Tetragonal CaWSe2O2 from first principles

This crystal was built from CaWO4 (I41/a) by replacing 50% of the O by Se in an ordered pattern.

Method
Structure relaxed by PBEsol in our DFT code. Also run on that structure: the hybrid HSE06 (our DFT code). Relaxed separately: the machine-learned potential PET-OMAD-S.

Computing times, on virtual CPUs of a shared AMD EPYC server
Method | k-points | One run
PBEsol (our DFT code) | 5×5×5 | 64 s on 1 CPU
r2SCAN (our DFT code) | 5×5×5 | 53 s on 1 CPU
TASK (VASP) | 5×5×5 | not given
M08-HX (VASP) | 3×3×3 | not given
HSE06 (our DFT code) | 3×3×3 | 55 s on 2 CPUs
PET-OMAD-S | n/a | under 1 s on 1 CPU
One run is the wall time to compute the 12-atom cell from scratch, at fixed geometry with those k-points, plus any analysis of its bands, orbitals and charges, which differs between methods.

A machine-learned potential finds that this structure, once disturbed, distorts and gains at least 19 meV per atom. Spin-orbit coupling is left out of the properties listed below, though the crystal holds W.

Structure
The crystal is tetragonal (I41). Its primitive cell in extended XYZ format, in Å:
12
Lattice="0 -6.1375 0 -6.1375 0 0 3.0688 -3.0688 -6.2179" pbc="T T T"
Se -5.163 -4.343 -1.729
Se 1.275 -5.163 -4.838
Se -0.975 -1.794 -1.729
Se -1.275 -7.112 -4.838
O -3.871 -1.617 -1.28
O -1.452 -3.871 -4.389
O -2.267 -4.521 -1.28
O 1.452 -2.267 -4.389
Ca -3.069 -6.138 -2.695
Ca -3.069 -3.069 -5.804
W 0 -3.069 -3.724
W -3.069 -3.069 -0.615

W has 2 O at 1.79 and 4 Se at 2.56 to 2.69 Å.

Properties
Property | Method and value
Band gap (eV) | PBEsol gives 0.60, HSE06 gives 1.26
Formation energy (eV/atom) | PBEsol gives −1.504
Volume per atom (Å³) | PBEsol gives 19.52, PET-OMAD-S gives 19.37

In PBEsol the gap is indirect; the valence edge is mainly Se p; the conduction edge is mainly W d and Se p. M08-HX typically makes a semiconductor's gap 2.1 eV too wide. The hybrid M08-HX in the program VASP disagrees on the band gap, giving 3.44 eV.

Stability
At 0 K, PBEsol finds it unstable against strain.